Relaxed structures: GeBiSbTe4

In a sheet of GeBiSbTe4, every Te atom was replaced by S or Se. Each began in the structure of GeBiSbTe4, and the atoms and the in-plane lattice relaxed within its symmetry.

A sheet of GeBiSbS4, relaxed in LDA (VASP):
7
Lattice="-3.8242 0 0 1.9121 -3.3119 0 0 0 22.6275" pbc="T T F"
S 0 0 6.427
Sb -1.912 -1.104 7.857
S 0 -2.208 9.653
Bi 0 0 11.557
S -1.912 -1.104 13.138
Ge 0 -2.208 15.104
S 0 0 16.229

A sheet of GeBiSbSe4, relaxed in LDA (VASP):
7
Lattice="-3.9647 0 0 1.9824 -3.4335 0 0 0 23.1338" pbc="T T F"
Se 0 0 6.444
Sb -1.982 -1.145 7.982
Se 0 -2.289 9.848
Bi 0 0 11.81
Se -1.982 -1.145 13.486
Ge 0 -2.289 15.484
Se 0 0 16.723
